Relaxed structures: Co3Al2GeO8

A uniaxial stress strained Co3Al2GeO8 along [100]. Positive strain is tensile. Indices refer to the conventional cell of the ordered crystal (Imm2). On the tetragonal axes of the simpler crystal in which Al and Co aren't told apart, [100] is of the type <100>. The atoms and the rest of the lattice relaxed, so that the only stress is the imposed one.

Co3Al2GeO8 (Imm2), spin-polarized, relaxed in r2SCAN (doubtful):
{"group": "Imm2", "cell": {"a": 5.639, "b": 5.831, "c": 8.329}, "sites": [["Al", "4d", 0, 0.2387, 0.3766], ["Co", "2b", 0, 0.5, 0.7448], ["Co", "4c", 0.2287, 0, 0.6238], ["Ge", "2a", 0, 0, 0.0131], ["O", "4c", 0.2208, 0, 0.3777], ["O", "4c", 0.2407, 0.5, 0.3794], ["O", "4d", 0, 0.248, 0.141], ["O", "4d", 0, 0.2497, 0.5977]]}

Co3Al2GeO8 (Imm2), -0.75% uniaxial strain along [100], spin-polarized, relaxed in PBEsol:
{"group": "Imm2", "cell": {"a": 5.524, "b": 5.805, "c": 8.332}, "sites": [["Al", "4d", 0, 0.2429, 0.3751], ["Co", "2b", 0, 0.5, 0.7408], ["Co", "4c", 0.228, 0, 0.6232], ["Ge", "2a", 0, 0, 0.0148], ["O", "4c", 0.2258, 0, 0.3806], ["O", "4c", 0.2388, 0.5, 0.3762], ["O", "4d", 0, 0.2525, 0.5993], ["O", "4d", 0, 0.2543, 0.1428]]}

Co3Al2GeO8 (Imm2), -1.5% uniaxial strain along [100], spin-polarized, relaxed in PBEsol:
{"group": "Imm2", "cell": {"a": 5.482, "b": 5.809, "c": 8.361}, "sites": [["Al", "4d", 0, 0.2428, 0.3751], ["Co", "2b", 0, 0.5, 0.7395], ["Co", "4c", 0.2284, 0, 0.6232], ["Ge", "2a", 0, 0, 0.0155], ["O", "4c", 0.2271, 0, 0.3812], ["O", "4c", 0.2393, 0.5, 0.376], ["O", "4d", 0, 0.2528, 0.5985], ["O", "4d", 0, 0.2536, 0.1436]]}

Co3Al2GeO8 (Imm2), -2.25% uniaxial strain along [100], spin-polarized, relaxed in PBEsol:
{"group": "Imm2", "cell": {"a": 5.44, "b": 5.813, "c": 8.389}, "sites": [["Al", "4d", 0, 0.2427, 0.3752], ["Co", "2b", 0, 0.5, 0.7381], ["Co", "4c", 0.2291, 0, 0.6231], ["Ge", "2a", 0, 0, 0.0161], ["O", "4c", 0.2284, 0, 0.3816], ["O", "4c", 0.2397, 0.5, 0.3758], ["O", "4d", 0, 0.2529, 0.5978], ["O", "4d", 0, 0.2531, 0.1443]]}

Co3Al2GeO8 (Imm2), -2.25% uniaxial strain along [100], spin-polarized, relaxed in r2SCAN (doubtful):
{"group": "Imm2", "cell": {"a": 5.513, "b": 5.84, "c": 8.418}, "sites": [["Al", "4d", 0, 0.2389, 0.3768], ["Co", "2b", 0, 0.5, 0.7409], ["Co", "4c", 0.2302, 0, 0.6235], ["Ge", "2a", 0, 0, 0.0145], ["O", "4c", 0.2247, 0, 0.3797], ["O", "4c", 0.241, 0.5, 0.3785], ["O", "4d", 0, 0.2454, 0.1432], ["O", "4d", 0, 0.2512, 0.5957]]}

Co3Al2GeO8 (Imm2), -2.25% uniaxial strain along [100], other dimensions held, spin-polarized, relaxed in PBEsol:
{"group": "Imm2", "cell": {"a": 5.44, "b": 5.801, "c": 8.306}, "sites": [["Al", "4d", 0, 0.2428, 0.375], ["Co", "2b", 0, 0.5, 0.7385], ["Co", "4c", 0.2292, 0, 0.6234], ["Ge", "2a", 0, 0, 0.0157], ["O", "4c", 0.2278, 0, 0.3816], ["O", "4c", 0.2392, 0.5, 0.3757], ["O", "4d", 0, 0.2523, 0.5987], ["O", "4d", 0, 0.2537, 0.1436]]}
